Tetragonal Mg2CuGaSe4 from first principles

The starting structure is a calculated one, made by putting other elements into a structure from the Materials Project or the Crystallography Open Database and relaxing it with the learned potential PET-OMat.

How was it computed?
Structure relaxed by r2SCAN in our DFT code. Also run on that structure: the hybrid HSE06 (VASP) and the hybrid HISS+SOC (our DFT code). Relaxed separately: PBEsol (our DFT code).

Computing times, on virtual CPUs of a shared AMD EPYC server
Method | k-points | One run
r2SCAN (our DFT code) | 6×6×6 | 93 s on 1 CPU
PBEsol (our DFT code) | 6×6×6 | 62 s on 1 CPU
rSCAN (GPAW) | 6×6×6 | not given
HLE17 (VASP) | 6×6×6 | not given
HISS+SOC (our DFT code) | 3×3×3 | 2.6 min on 4 CPUs
HSE06 (VASP) | 3×3×3 | not given
One run is the wall time to compute the 8-atom cell from scratch, at fixed geometry with those k-points, plus any analysis of its bands, orbitals and charges, which differs between methods.

HISS is a doubly range-separated hybrid on PBE, with exact exchange only at middle range.

Where are the atoms?
Tetragonal, I-42m (No. 121), with a = 5.778 Å, c = 11.508 Å
Mg 4d (0, 1/2, 1/4)
Cu 2a (0, 0, 0)
Ga 2b (0, 0, 1/2)
Se 8i (0.252, 0.252, 0.1163)

Mg has 4 Se at 2.56 Å; Ga has 4 Se at 2.43 Å; Cu has 4 Se at 2.45 Å.

What is known of its stability?
At 0 K, r2SCAN finds no imaginary vibration at the zone centre.

What does the calculation predict?
Band gap (eV): r2SCAN gives 1.43, HSE06 gives 2.22, PBEsol gives 0.94, HISS+SOC gives 2.62
Formation energy (eV/atom): r2SCAN gives −0.994, PBEsol gives −0.807
Volume per atom (Å³): r2SCAN gives 24.01, PBEsol gives 23.73
Mean static permittivity: r2SCAN gives 8.5
Bulk modulus (GPa): PBEsol gives 57
Harmonic-mean electron mass (m_e): r2SCAN gives 0.166, PBEsol gives 0.119
Harmonic-mean hole mass (m_e): r2SCAN gives 0.65, PBEsol gives 0.42
Long-wavelength refractive index: r2SCAN gives 2.48
Shear modulus (GPa): PBEsol gives 20

In r2SCAN the gap is direct; the valence edge is mainly Cu d and Se p. HLE17 in the program VASP disagrees on the harmonic-mean hole mass, giving 0.94 m_e. Local-orbital rev-vdW-DF2 in the program CP2K has no result, as it failed a test of convergence.